Trigonal RbKBrI from first principles

The starting structure is that of RbBr (Fm-3m), with half of the Rb replaced by K and half of the Br replaced by I in one ordered arrangement.

LDA: plane-wave DFT (VASP), gave the structure
PBE0@PBE: hybrid DFT (GPAW), at the LDA geometry
MACE-MPA-0: machine-learned potential, relaxed for itself
r2SCAN: meta-GGA DFT (GPAW), at the LDA geometry

Spin-orbit coupling is left out of the properties listed below, though the crystal holds I. The formation energy's elemental references include the Br2 molecule and the I2 molecule.

Trigonal, R3m (No. 160, hexagonal axes), with a = 4.759 Å, c = 23.493 Å
K 3a (0, 0, 0.9940)
Br 3a (0, 0, 0.2542)
Rb 3a (0, 0, 0.5061)
I 3a (0, 0, 0.7458)

Rb has 3 Br at 3.35 and 3 I at 3.52 Å; K has 3 Br at 3.24 and 3 I at 3.40 Å.

At 0 K, LDA finds no imaginary vibration at the zone centre.

Property | Method and value
Band gap (eV) | LDA gives 3.66, PBE0@PBE gives 5.76, r2SCAN gives 4.66
Formation energy (eV/atom) | LDA gives −1.868, MACE-MPA-0 gives −1.754
Volume per atom (Å³) | LDA gives 38.40, MACE-MPA-0 gives 44.43
Mean static permittivity | LDA gives 5.0
Bulk modulus (GPa) | LDA gives 17, MACE-MPA-0 gives 12
Harmonic-mean electron mass (m_e) | LDA gives 0.324, r2SCAN gives 0.355
Harmonic-mean hole mass (m_e) | LDA gives 1.09, r2SCAN gives 1.24
Mean electronic permittivity | LDA gives 2.94
Shear modulus (GPa) | LDA gives 8, MACE-MPA-0 gives 6

In LDA the gap is direct; the valence edge is mainly I p.

Computing times, on virtual CPUs of a shared server
Method | k-points | One run
LDA (VASP) | 7×7×7 | not given
r2SCAN (GPAW) | 7×7×7 | 7.9 min on 2 CPUs
PBE0@PBE (GPAW) | 4×4×4 | 3.7 min on 2 CPUs
MACE-MPA-0 | n/a | under 1 s on 1 CPU
One run is the wall time to compute the 4-atom cell from scratch, at fixed geometry with those k-points, plus any analysis of its bands, orbitals and charges, which differs between methods.